Relaxed structures: InGa3O6

One point defect at a time was put into InGa3O6: Ga vacancy (site 2 of 3); In interstitial. The perfect cell has 40 atoms. Its lattice was held, and the atoms relaxed.

A neutral In interstitial in InGa3O6 (R3), 40-atom cell, relaxed in PBEsol (VASP):
{"group": "R3", "cell": {"a": 10.271, "c": 13.699}, "sites": [["Ga", "3a", 0, 0, 0.306], ["Ga", "3a", 0, 0, 0.4828], ["Ga", "3a", 0, 0, 0.8652], ["Ga", "9b", 0.0188, 0.5161, 0.8676], ["Ga", "9b", 0.1556, 0.8211, 0.6987], ["Ga", "9b", 0.1585, 0.3355, 0.9837], ["In", "3a", 0, 0, 0.0871], ["In", "3a", 0, 0, 0.6543], ["In", "9b", 0.1672, 0.338, 0.4816], ["O", "9b", 0.0033, 0.6349, 0.7565], ["O", "9b", 0.0035, 0.3163, 0.5925], ["O", "9b", 0.0056, 0.7928, 0.6016], ["O", "9b", 0.0148, 0.2103, 0.0879], ["O", "9b", 0.0275, 0.1609, 0.767], ["O", "9b", 0.157, 0.0035, 0.4025], ["O", "9b", 0.1633, 0.1556, 0.9383], ["O", "9b", 0.1693, 0.1433, 0.2391]]}
